Relaxed structures: Cu2ZnO4

In Cu2ZnO4, every Cu atom was replaced by Li, Mn, Ni or Ag. Each began in the structure of Cu2ZnO4, and the atoms and the lattice relaxed within its symmetry.

Mn2ZnO4 (I41/a), spin-polarized, not the ground state, relaxed in PBEsol:
{"group": "I4_1/a", "origin": 2, "cell": {"a": 6.025, "c": 8.159}, "sites": [["Mn", "8d", 0, 0, 0.5], ["O", "16f", 0.0335, 0.0151, 0.7337], ["Zn", "4a", 0, 0.25, 0.125]]}

Ag2ZnO4 (I41/a), relaxed in PBEsol:
{"group": "I4_1/a", "origin": 2, "cell": {"a": 5.572, "c": 10.307}, "sites": [["Ag", "8c", 0, 0, 0], ["O", "16f", 0.1869, 0.4375, 0.4128], ["Zn", "4b", 0, 0.25, 0.625]]}

Ni2ZnO4 (I41/a), held on the lattice of Cu2ZnO4, spin-polarized, relaxed in PBEsol:
{"group": "I4_1/a", "origin": 2, "cell": {"a": 5.951, "c": 8.051}, "sites": [["Ni", "8d", 0, 0, 0.5], ["O", "16f", 0.0194, 0.4725, 0.7357], ["Zn", "4a", 0, 0.25, 0.125]]}
